Relaxed structures: AgCu3O2

In AgCu3O2, a fraction x of the Ag atoms was replaced by K. Every composition used one cell of 12 atoms with 2 of these sites, and the atoms and the lattice relaxed.

KCu3O2 (R-3m), relaxed in PBEsol (VASP) (doubtful):
{"group": "R-3m", "cell": {"a": 6.128, "c": 9.017}, "sites": [["Cu", "9d", 0, 0.5, 0.5], ["K", "3b", 0, 0, 0.5], ["O", "6c", 0, 0, 0.2152]]}
